Relaxed structures: SnSi2N4

In SnSi2N4, one Si atom in 8 (site 3 of 4) was replaced by Cr, Ga or Sb. All runs used one cell of 28 atoms, in which the atoms and the lattice relaxed.

SnSi2N4 (Pm), relaxed in r2SCAN (VASP):
{"group": "Pm", "cell": {"a": 7.895, "b": 3.065, "c": 7.986, "beta": 117.97}, "sites": [["N", "1a", 0.0219, 0, 0.6843], ["N", "1a", 0.3289, 0, 0.3856], ["N", "1a", 0.6422, 0, 0.941], ["N", "1a", 0.6768, 0, 0.3544], ["N", "1b", 0.0149, 0.5, 0.2942], ["N", "1b", 0.2794, 0.5, 0.996], ["N", "1b", 0.3306, 0.5, 0.6751], ["N", "1b", 0.7056, 0.5, 0.6758], ["Si", "1a", 0.7695, 0, 0.5995], ["Si", "1b", 0.1585, 0.5, 0.7538], ["Si", "1b", 0.2556, 0.5, 0.4352], ["Si", "1b", 0.581, 0.5, 0.8119], ["Sn", "1a", 0.3939, 0, 0.1687], ["Sn", "1a", 0.8412, 0, 0.2246]]}

SnSi2N4 (Pm), relaxed in PBEsol (VASP):
{"group": "Pm", "cell": {"a": 7.886, "b": 3.068, "c": 7.966, "beta": 117.72}, "sites": [["N", "1a", 0.0186, 0, 0.2901], ["N", "1a", 0.2733, 0, 0.9953], ["N", "1a", 0.3299, 0, 0.6756], ["N", "1a", 0.7046, 0, 0.6777], ["N", "1b", 0.0192, 0.5, 0.6819], ["N", "1b", 0.3353, 0.5, 0.3877], ["N", "1b", 0.6398, 0.5, 0.9446], ["N", "1b", 0.6774, 0.5, 0.3536], ["Si", "1a", 0.1552, 0, 0.752], ["Si", "1a", 0.2597, 0, 0.4355], ["Si", "1a", 0.5797, 0, 0.8147], ["Si", "1b", 0.7663, 0.5, 0.5991], ["Sn", "1b", 0.3957, 0.5, 0.1655], ["Sn", "1b", 0.8452, 0.5, 0.2267]]}

Cr substituting for Si (site 3 of 4) in SnSi2N4 (Pm), 1 in 8, spin-polarized, relaxed in r2SCAN (VASP):
28
Lattice="0 -6.1987 0 7.8935 0 -0.0845 3.8752 3.0993 7.0551" pbc="T T T"
Sn 5.453 -4.641 1.126
Sn 5.453 -1.557 1.126
Sn 2.131 -4.65 1.566
Sn 2.131 -1.548 1.566
N 8.89 0 1.891
N 8.981 -3.099 2.059
N 3.928 -4.656 2.462
N 3.928 -1.542 2.462
N 6.749 -4.552 2.659
N 6.749 -1.646 2.659
Si 7.582 -3.099 3.017
Cr 7.499 0 3.048
Si 4.153 -1.556 4.187
Si 4.153 1.556 4.187
N 4.936 -3.099 4.731
N 7.903 -3.099 4.717
N 4.959 0 4.708
N 10.386 -1.549 4.754
N 7.923 0 4.801
N 10.386 1.549 4.754
Si 9.567 -3.099 5.253
Si 9.607 0 5.265
Si 6.435 -3.099 5.686
Si 6.42 0 5.716
N 6.433 -1.549 6.596
N 6.433 1.549 6.596
N 9.535 -3.099 6.97
N 9.594 0 6.97

Cr substituting for Si (site 3 of 4) in SnSi2N4 (Pm), 1 in 8, spin-polarized, relaxed in PBEsol (VASP):
28
Lattice="0 -6.1994 0 7.8708 0 -0.0976 3.8523 3.0997 7.0463" pbc="T T T"
Sn 5.424 -4.642 1.097
Sn 5.424 -1.558 1.097
Sn 2.096 -4.655 1.578
Sn 2.096 -1.544 1.578
N 8.809 0 1.893
N 8.894 -3.1 1.998
N 3.908 -4.656 2.443
N 3.908 -1.544 2.443
N 6.685 -4.565 2.676
N 6.685 -1.634 2.676
Si 7.524 -3.1 3.011
Cr 7.434 0 3.048
Si 4.162 -1.556 4.169
Si 4.162 1.556 4.169
N 4.93 -3.1 4.729
N 7.882 -3.1 4.707
N 10.361 -1.551 4.713
N 4.95 0 4.706
N 10.361 1.551 4.713
N 7.896 0 4.776
Si 9.554 -3.1 5.222
Si 9.59 0 5.227
Si 6.425 -3.1 5.693
Si 6.408 0 5.722
N 6.43 -1.551 6.606
N 6.43 1.551 6.606
N 9.546 -3.1 6.944
N 9.598 0 6.94

Ga substituting for Si (site 3 of 4) in SnSi2N4 (Pm), 1 in 8, spin-polarized, relaxed in r2SCAN (VASP):
28
Lattice="0 -6.1824 0 7.8509 0 -0.1191 3.8245 3.0912 7.1004" pbc="T T T"
N 5.776 -3.091 -0.07
Sn 5.427 -4.628 1.128
Sn 5.427 -1.554 1.128
Sn 2.067 -4.647 1.524
Sn 2.067 -1.536 1.524
N 8.734 0 1.62
N 8.921 -3.091 2.088
N 3.866 -4.65 2.461
N 3.866 -1.532 2.461
N 6.67 -4.532 2.692
N 6.67 -1.65 2.692
Si 7.502 -3.091 3.039
Ga 7.52 0 3.039
Si 4.116 -1.546 4.204
Si 4.116 1.546 4.204
N 4.904 -3.091 4.726
N 7.846 -3.091 4.737
N 4.925 0 4.708
N 10.329 -1.546 4.781
N 10.329 1.546 4.781
N 7.899 0 4.862
Si 9.508 -3.091 5.283
Si 9.543 0 5.323
Si 6.385 -3.091 5.718
Si 6.406 0 5.718
N 6.372 -1.537 6.614
N 6.372 1.537 6.614
N 9.419 -3.091 7.003

Ga substituting for Si (site 3 of 4) in SnSi2N4 (Pm), 1 in 8, spin-polarized, relaxed in PBEsol (VASP):
28
Lattice="0 -6.1846 0 7.8303 0 -0.1258 3.8083 3.0923 7.0998" pbc="T T T"
N 5.803 -3.092 -0.082
Sn 5.399 -4.629 1.103
Sn 5.399 -1.555 1.103
Sn 2.037 -4.653 1.54
Sn 2.037 -1.532 1.54
N 8.662 0 1.597
N 8.863 -3.092 2.079
N 3.848 -4.653 2.446
N 3.848 -1.532 2.446
N 6.603 -4.541 2.709
N 6.603 -1.643 2.709
Si 7.445 -3.092 3.045
Ga 7.471 0 3.04
Si 4.131 -1.546 4.186
Si 4.131 1.546 4.186
N 4.903 -3.092 4.73
N 7.825 -3.092 4.738
N 4.923 0 4.712
N 10.314 -1.547 4.756
N 10.314 1.547 4.756
N 7.882 0 4.854
Si 9.497 -3.092 5.26
Si 9.536 0 5.303
Si 6.378 -3.092 5.737
Si 6.399 0 5.732
N 6.368 -1.538 6.635
N 6.368 1.538 6.635
N 9.42 -3.092 6.987

Sb substituting for Si (site 3 of 4) in SnSi2N4 (Pm), 1 in 8, spin-polarized, relaxed in r2SCAN (VASP):
28
Lattice="0 -6.1617 0 7.8433 0 -0.2862 3.6735 3.0809 7.0487" pbc="T T T"
N 5.556 0 -0.168
N 5.819 -3.081 -0.087
Sn 5.24 -4.617 1.04
Sn 5.24 -1.545 1.04
N 0.658 0 1.128
Sn 1.971 -4.642 1.416
Sn 1.971 -1.52 1.416
N 8.824 -3.081 1.863
N 3.731 -4.646 2.426
N 3.731 -1.516 2.426
N 6.583 -4.542 2.567
N 6.583 -1.62 2.567
Sb 7.717 0 2.818
Si 7.439 -3.081 2.873
Si 4.009 -1.543 4.163
Si 4.009 1.543 4.163
N 4.824 -3.081 4.649
N 7.772 -3.081 4.574
N 10.254 -1.541 4.674
N 4.828 0 4.659
N 10.254 1.541 4.674
N 7.821 0 4.819
Si 9.417 -3.081 5.168
Si 9.494 0 5.254
Si 6.325 -3.081 5.59
Si 6.308 0 5.63
N 6.349 -1.529 6.521
N 6.349 1.529 6.521

Sb substituting for Si (site 3 of 4) in SnSi2N4 (Pm), 1 in 8, spin-polarized, relaxed in PBEsol (VASP):
28
Lattice="0 -6.1634 0 7.8434 0 -0.3123 3.649 3.0817 7.0189" pbc="T T T"
N 5.602 0 -0.194
N 5.858 -3.082 -0.111
Sn 5.194 -4.614 0.982
Sn 5.194 -1.549 0.982
N 0.63 0 1.104
Sn 1.945 -4.646 1.425
Sn 1.945 -1.517 1.425
N 8.776 -3.082 1.813
N 3.717 -4.647 2.405
N 3.717 -1.516 2.405
N 6.515 -4.544 2.549
N 6.515 -1.62 2.549
Si 7.39 -3.082 2.836
Sb 7.668 0 2.771
Si 4.019 -1.543 4.139
Si 4.019 1.543 4.139
N 7.759 -3.082 4.536
N 4.823 -3.082 4.646
N 10.251 -1.541 4.608
N 10.251 1.541 4.608
N 4.826 0 4.656
N 7.815 0 4.781
Si 9.418 -3.082 5.105
Si 9.498 0 5.191
Si 6.332 -3.082 5.576
Si 6.314 0 5.615
N 6.374 -1.53 6.52
N 6.374 1.53 6.52
